Relaxed structures: K2AgSbCl6

Hydrostatic pressure was applied to K2AgSbCl6. The atoms and the lattice relaxed at each pressure.

K2AgSbCl6 (Fm-3m), unstable to distortion according to a learned potential, relaxed in PBEsol (GPAW):
{"group": "Fm-3m", "cell": {"a": 10.465}, "sites": [["Ag", "4b", 0, 0, 0.5], ["Cl", "24e", 0, 0, 0.2505], ["K", "8c", 0.25, 0.25, 0.25], ["Sb", "4a", 0, 0, 0]]}

K2AgSbCl6 (Fm-3m), at 1 GPa, relaxed in PBEsol (GPAW):
{"group": "Fm-3m", "cell": {"a": 10.364}, "sites": [["Ag", "4b", 0, 0, 0.5], ["Cl", "24e", 0, 0, 0.2512], ["K", "8c", 0.25, 0.25, 0.25], ["Sb", "4a", 0, 0, 0]]}

K2AgSbCl6 (Fm-3m), at 2 GPa, relaxed in PBEsol (GPAW):
{"group": "Fm-3m", "cell": {"a": 10.277}, "sites": [["Ag", "4b", 0, 0, 0.5], ["Cl", "24e", 0, 0, 0.2517], ["K", "8c", 0.25, 0.25, 0.25], ["Sb", "4a", 0, 0, 0]]}

K2AgSbCl6 (Fm-3m), at 4 GPa, relaxed in PBEsol (GPAW):
{"group": "Fm-3m", "cell": {"a": 10.129}, "sites": [["Ag", "4b", 0, 0, 0.5], ["Cl", "24e", 0, 0, 0.2525], ["K", "8c", 0.25, 0.25, 0.25], ["Sb", "4a", 0, 0, 0]]}
